Relaxed structures: HgZnSSe

One point defect at a time was put into HgZnSSe: S vacancy; Hg-on-S antisite; Hg vacancy. The perfect cell has 28 atoms. Its lattice was held, and the atoms relaxed.

A neutral S vacancy in HgZnSSe (R3m), 28-atom cell, relaxed in PBEsol (VASP):
{"group": "R3", "cell": {"a": 10.669, "c": 20.283}, "sites": [["Hg", "3a", 0, 0, 0.4741], ["Hg", "9b", 0.0438, 0.2625, 0.2403], ["Hg", "9b", 0.1411, 0.7265, 0.5757], ["S", "9b", 0.039, 0.2327, 0.1125], ["S", "9b", 0.1422, 0.7058, 0.4472], ["Se", "3a", 0, 0, 0.9582], ["Se", "9b", 0.0416, 0.192, 0.6201], ["Se", "9b", 0.1494, 0.7108, 0.9594], ["Zn", "3a", 0, 0, 0.0792], ["Zn", "9b", 0.0394, 0.233, 0.7384], ["Zn", "9b", 0.0981, 0.7271, 0.0724]]}

A neutral Hg-on-S antisite in HgZnSSe (R3m), 28-atom cell, relaxed in PBEsol (VASP):
28
Lattice="-6.761 -1.1641 6.0489 -6.761 5.8206 -2.0163 -6.761 -4.6565 -4.0326" pbc="T T T"
Se -12.487 -0.109 -4.081
Zn -10.133 -0.664 -3.961
Hg -10.25 1.964 -3.358
S -16.04 1.12 -2.146
Zn -10 -3.512 -2.014
Hg -6.6 -0.972 -1.982
S -9.249 -1.26 -1.922
Hg -13.433 1.006 -1.943
Zn -10.238 3.808 -1.44
Hg -6.88 2.124 -0.231
Zn -10.062 0.063 -0.062
S -16.019 -2.419 0.046
S -2.647 0.074 -0.04
Hg -13.413 -2.273 0.142
Se -5.841 -2.256 0.151
S -9.372 2.379 0.165
Se -12.462 0.128 0.286
Hg -14.714 1.706 1.131
Zn -9.915 -3.304 1.678
S -9.355 -1.011 1.946
Se -5.687 1.274 1.982
Se -12.291 -3.622 2.127
Se -12.444 3.212 2.058
Zn -10.026 3.534 2.18
Hg -6.827 -1.032 2.335
Se -12.611 0.26 3.575
Zn -10.211 0.012 3.935
Hg -6.879 -1.237 5.901

A neutral Hg vacancy in HgZnSSe (R3m), 28-atom cell, relaxed in PBEsol (VASP):
{"group": "R3", "cell": {"a": 10.669, "c": 20.283}, "sites": [["Hg", "9b", 0.0569, 0.2561, 0.661], ["Hg", "9b", 0.148, 0.7379, 0.9961], ["S", "3a", 0, 0, 0.8743], ["S", "9b", 0.0468, 0.2397, 0.5348], ["S", "9b", 0.1417, 0.7166, 0.8703], ["Se", "3a", 0, 0, 0.3814], ["Se", "9b", 0.0343, 0.1892, 0.0484], ["Se", "9b", 0.1463, 0.7216, 0.3818], ["Zn", "3a", 0, 0, 0.5046], ["Zn", "9b", 0.0474, 0.2363, 0.1687], ["Zn", "9b", 0.152, 0.7112, 0.5047]]}
